Relaxed structures: Sn2Si5C

In Sn2Si5C, every Sn atom was replaced by Ge or Pb. Each began in the structure of Sn2Si5C, and the atoms and the lattice relaxed within its symmetry.

Sn2Si5C (P3m1), unstable to distortion according to a learned potential, relaxed in PBEsol (VASP):
{"group": "P3m1", "cell": {"a": 3.819, "c": 13.0}, "sites": [["C", "1b", "1/3", "2/3", 0.2205], ["Si", "1b", "1/3", "2/3", 0.0752], ["Si", "1b", "1/3", "2/3", 0.7235], ["Si", "1c", "2/3", "1/3", 0.2549], ["Si", "1c", "2/3", "1/3", 0.4355], ["Si", "1c", "2/3", "1/3", 0.7835], ["Sn", "1b", "1/3", "2/3", 0.5247], ["Sn", "1c", "2/3", "1/3", 0.9821]]}

Ge2Si5C (P3m1), relaxed in r2SCAN (VASP):
{"group": "P3m1", "cell": {"a": 3.692, "c": 12.297}, "sites": [["C", "1b", "1/3", "2/3", 0.2148], ["Ge", "1b", "1/3", "2/3", 0.5249], ["Ge", "1c", "2/3", "1/3", 0.9822], ["Si", "1b", "1/3", "2/3", 0.0587], ["Si", "1b", "1/3", "2/3", 0.7196], ["Si", "1c", "2/3", "1/3", 0.2601], ["Si", "1c", "2/3", "1/3", 0.4514], ["Si", "1c", "2/3", "1/3", 0.7882]]}

Ge2Si5C (P3m1), relaxed in PBEsol (VASP):
{"group": "P3m1", "cell": {"a": 3.679, "c": 12.296}, "sites": [["C", "1b", "1/3", "2/3", 0.2161], ["Ge", "1b", "1/3", "2/3", 0.5247], ["Ge", "1c", "2/3", "1/3", 0.9823], ["Si", "1b", "1/3", "2/3", 0.0606], ["Si", "1b", "1/3", "2/3", 0.7188], ["Si", "1c", "2/3", "1/3", 0.2586], ["Si", "1c", "2/3", "1/3", 0.4499], ["Si", "1c", "2/3", "1/3", 0.7889]]}

Pb2Si5C (P3m1), unstable to distortion according to a learned potential, relaxed in PBEsol (VASP):
{"group": "P3m1", "cell": {"a": 3.854, "c": 13.298}, "sites": [["C", "1b", "1/3", "2/3", 0.2227], ["Pb", "1b", "1/3", "2/3", 0.5245], ["Pb", "1c", "2/3", "1/3", 0.9813], ["Si", "1b", "1/3", "2/3", 0.0818], ["Si", "1b", "1/3", "2/3", 0.7246], ["Si", "1c", "2/3", "1/3", 0.2541], ["Si", "1c", "2/3", "1/3", 0.4301], ["Si", "1c", "2/3", "1/3", 0.781]]}

Pb2Si5C (P3m1), held on the lattice of Sn2Si5C, relaxed in r2SCAN (VASP):
{"group": "P3m1", "cell": {"a": 3.854, "c": 12.98}, "sites": [["C", "1b", "1/3", "2/3", 0.2222], ["Pb", "1b", "1/3", "2/3", 0.5243], ["Pb", "1c", "2/3", "1/3", 0.9813], ["Si", "1b", "1/3", "2/3", 0.079], ["Si", "1b", "1/3", "2/3", 0.7254], ["Si", "1c", "2/3", "1/3", 0.2551], ["Si", "1c", "2/3", "1/3", 0.4326], ["Si", "1c", "2/3", "1/3", 0.7802]]}

Pb2Si5C (P3m1), held on the lattice of Sn2Si5C, relaxed in PBEsol (VASP):
{"group": "P3m1", "cell": {"a": 3.819, "c": 13.0}, "sites": [["C", "1b", "1/3", "2/3", 0.2241], ["Pb", "1b", "1/3", "2/3", 0.525], ["Pb", "1c", "2/3", "1/3", 0.9808], ["Si", "1b", "1/3", "2/3", 0.0812], ["Si", "1b", "1/3", "2/3", 0.725], ["Si", "1c", "2/3", "1/3", 0.2529], ["Si", "1c", "2/3", "1/3", 0.4303], ["Si", "1c", "2/3", "1/3", 0.7807]]}
